Relaxed structures: Ba2GeTe4

In Ba2GeTe4, every Ba atom was replaced by Ca, Sr or Pb. Each began in the structure of Ba2GeTe4, and the atoms and the lattice relaxed within its symmetry.

Ca2GeTe4 (P21/m), unstable to distortion according to a learned potential, relaxed in PBEsol:
{"group": "P2_1/m", "cell": {"a": 7.233, "b": 7.466, "c": 8.337, "beta": 106.33}, "sites": [["Ca", "2e", 0.2013, 0.25, 0.5447], ["Ca", "2e", 0.2495, 0.25, 0.0671], ["Ge", "2e", 0.2463, 0.75, 0.8165], ["Te", "2e", 0.416, 0.75, 0.5815], ["Te", "2e", 0.4336, 0.75, 0.1319], ["Te", "4f", 0.0031, 0.5093, 0.2422]]}

Sr2GeTe4 (P21/m), unstable to distortion according to a learned potential, relaxed in PBEsol:
{"group": "P2_1/m", "cell": {"a": 7.481, "b": 7.501, "c": 8.788, "beta": 107.06}, "sites": [["Ge", "2e", 0.2308, 0.75, 0.8106], ["Sr", "2e", 0.2284, 0.25, 0.5532], ["Sr", "2e", 0.2494, 0.25, 0.0662], ["Te", "2e", 0.4018, 0.75, 0.5933], ["Te", "2e", 0.4141, 0.75, 0.1108], ["Te", "4f", 0.0037, 0.5112, 0.2474]]}

Pb2GeTe4 (P21/m), unstable to distortion according to a learned potential, relaxed in PBEsol:
{"group": "P2_1/m", "cell": {"a": 7.542, "b": 7.095, "c": 8.654, "beta": 106.61}, "sites": [["Ge", "2e", 0.2301, 0.75, 0.8091], ["Pb", "2e", 0.2178, 0.25, 0.551], ["Pb", "2e", 0.2725, 0.25, 0.0754], ["Te", "2e", 0.4126, 0.75, 0.5959], ["Te", "2e", 0.4182, 0.75, 0.1117], ["Te", "4f", 0.0159, 0.5184, 0.2537]]}

Sr2GeTe4 (P21/m), held on the lattice of Ba2GeTe4, relaxed in r2SCAN:
{"group": "P2_1/m", "cell": {"a": 7.747, "b": 7.704, "c": 9.601, "beta": 108.26}, "sites": [["Ge", "2e", 0.2349, 0.75, 0.8071], ["Sr", "2e", 0.2309, 0.25, 0.556], ["Sr", "2e", 0.2348, 0.25, 0.0581], ["Te", "2e", 0.4133, 0.75, 0.0842], ["Te", "2e", 0.4187, 0.75, 0.6219], ["Te", "4f", 0.0066, 0.0059, 0.7467]]}

Sr2GeTe4 (P21/m), held on the lattice of Ba2GeTe4, relaxed in PBEsol:
{"group": "P2_1/m", "cell": {"a": 7.563, "b": 7.541, "c": 9.439, "beta": 108.46}, "sites": [["Ge", "2e", 0.2335, 0.75, 0.8081], ["Sr", "2e", 0.2301, 0.25, 0.5555], ["Sr", "2e", 0.2358, 0.25, 0.0607], ["Te", "2e", 0.4125, 0.75, 0.6137], ["Te", "2e", 0.4154, 0.75, 0.0914], ["Te", "4f", 0.0007, 0.5106, 0.253]]}
